Relaxed structures: CuInSe2

A uniaxial stress strained CuInSe2 along [001]. Positive strain is tensile. The atoms and the rest of the lattice relaxed, so that the only stress is the imposed one.

CuInSe2 (I-42d), +1% uniaxial strain along [001], relaxed in PBE (Quantum ESPRESSO) (doubtful):
{"group": "I-42d", "cell": {"a": 5.837, "c": 11.919}, "sites": [["Cu", "4a", 0, 0, 0], ["In", "4b", 0, 0, 0.5], ["Se", "8d", 0.2183, 0.25, 0.125]]}

CuInSe2 (I-42d), +2% uniaxial strain along [001], relaxed in PBE (Quantum ESPRESSO) (doubtful):
{"group": "I-42d", "cell": {"a": 5.813, "c": 12.037}, "sites": [["Cu", "4a", 0, 0, 0], ["In", "4b", 0, 0, 0.5], ["Se", "8d", 0.2181, 0.25, 0.125]]}

CuInSe2 (I-42d), +2% uniaxial strain along [001], other dimensions held, relaxed in PBE (Quantum ESPRESSO) (doubtful):
{"group": "I-42d", "cell": {"a": 5.864, "c": 12.037}, "sites": [["Cu", "4a", 0, 0, 0], ["In", "4b", 0, 0, 0.5], ["Se", "8d", 0.2188, 0.25, 0.125]]}
